Cubic Co6InO8 from first principles

Co6InO8 was derived from Cu6InO8 (Fm-3m) by replacing Cu by Co.

Method
We optimised the atoms and lattice with plane-wave r2SCAN in VASP, keeping the symmetry. We then ran PBEsol+SOC (VASP) on the result. For comparison we relaxed it with PBEsol (VASP).

Computing times, on virtual CPUs of a shared Intel Xeon server
Method | k-points | One run
r2SCAN (VASP) | 6×6×6 | 24 min on 12 CPUs
PBEsol (VASP) | 6×6×6 | 3.7 min on 2 CPUs
PBEsol+SOC (VASP) | 6×6×6 | 3.5 min on 8 CPUs
One run is the wall time to compute the 15-atom cell from scratch, at fixed geometry with those k-points, plus any analysis of its bands, orbitals and charges, which differs between methods.

r2SCAN often misses the gap of magnetic compounds like this one. The density of states is a broadened average over interpolated bands, and can be 20% or more from the value at the Fermi level itself. Bulk Co6InO8 was computed with parallel spins. At its relaxed geometry under PBEsol, the lower of two antiparallel starts ends about 55 meV per magnetic atom higher, and no other order was tried.

Structure
data_Co6InO8
_symmetry_space_group_name_H-M 'Fm-3m'
_symmetry_Int_Tables_number 225
_cell_length_a 8.987
_cell_length_b 8.987
_cell_length_c 8.987
_cell_angle_alpha 90
_cell_angle_beta 90
_cell_angle_gamma 90
loop_
_atom_site_label
_atom_site_fract_x
_atom_site_fract_y
_atom_site_fract_z
O1 0.1426 0.1426 0.1426
Co1 0 0.25 0.25
In1 0 0 0

Properties
Property | r2SCAN | PBEsol | PBEsol+SOC
Formation energy (eV/atom) | −1.113 | −0.960 | n/a
Spin moment per atom (μB) | 0.47 | 0.47 | 0.47
Volume per atom (Å³) | 12.10 | 11.74 | n/a
Density of states within 0.4 eV of E_F (states/eV per atom) | 0.47 | 1.03 | 1.06

It has no band gap in r2SCAN, and the states at the Fermi level are mainly Co d. The machine-learned potential MACE-MPA-0 disagrees on the volume per atom, giving 13.55 Å³. The hybrid HSE06 in the program VASP has no result, as it failed a test of convergence. PBEsol+DMFT in the program w2dynamics has no result, as its moments came out too far above those with which the cell was relaxed.

Stability
At 0 K, the machine-learned potential MACE-MPA-0 finds it unstable, with imaginary vibration at the zone centre (down to 272i cm⁻¹).